Crystal record: Sc5MnAl2C2 (I4/mmm)

This crystal was modelled from Mn3AlC (Pm-3m) by replacing 83.3% of the Mn by Sc in an ordered pattern.

Method
VASP relaxed the cell in r2SCAN, with PBE PAW potentials (C, Al, Sc_sv, Mn_pv), a 520 eV cutoff, Gaussian smearing of 0.1 eV. A copy was also relaxed with PBEsol (VASP) and the machine-learned potential MACE-MPA-0.

Computing times, on virtual CPUs of a shared Intel Xeon server
Method | k-points | One run
r2SCAN (VASP) | 9×9×9 | not given
r2SCAN (GPAW) | 9×9×9 | 21 min on 8 CPUs
PBEsol (VASP) | 9×9×9 | not given
MACE-MPA-0 | n/a | under 1 s on 1 CPU
One run is the wall time to compute the 10-atom cell from scratch, at fixed geometry with those k-points, plus any analysis of its bands, orbitals and charges, which differs between methods.

r2SCAN tends to overstate a metal's moments. The formation energy's elemental references include diamond-cubic C and antiferromagnetic fcc Mn. The density of states is a broadened average over interpolated bands, and can be 20% or more from the value at the Fermi level itself. The spins were started parallel, and another order may lie lower.

Properties
Property | r2SCAN | PBEsol | MACE-MPA-0
Formation energy (eV/atom) | −0.612 | −0.486 | −0.501
Spin moment per atom (μB) | 0.35 | 0.27 | n/a
Volume per atom (Å³) | 17.42 | 16.69 | 17.02
Bulk modulus (GPa) | n/a | n/a | 95
Density of states within 0.4 eV of E_F (states/eV per atom) | 0.34 | 0.48 | n/a

It has no band gap in r2SCAN, and the states at the Fermi level are mainly Sc d.

Stability
At 0 K, MACE-MPA-0 finds no imaginary vibration in a supercell of 80 atoms.

Structure
data_Sc5MnAl2C2
_symmetry_space_group_name_H-M 'I4/mmm'
_symmetry_Int_Tables_number 139
_cell_length_a 6.38
_cell_length_b 6.38
_cell_length_c 8.558
_cell_angle_alpha 90
_cell_angle_beta 90
_cell_angle_gamma 90
loop_
_atom_site_label
_atom_site_fract_x
_atom_site_fract_y
_atom_site_fract_z
C1 0 0 0.2401
Al1 0 0.5 0
Sc1 0.25 0.25 0.25
Sc2 0 0 0.5
Mn1 0 0 0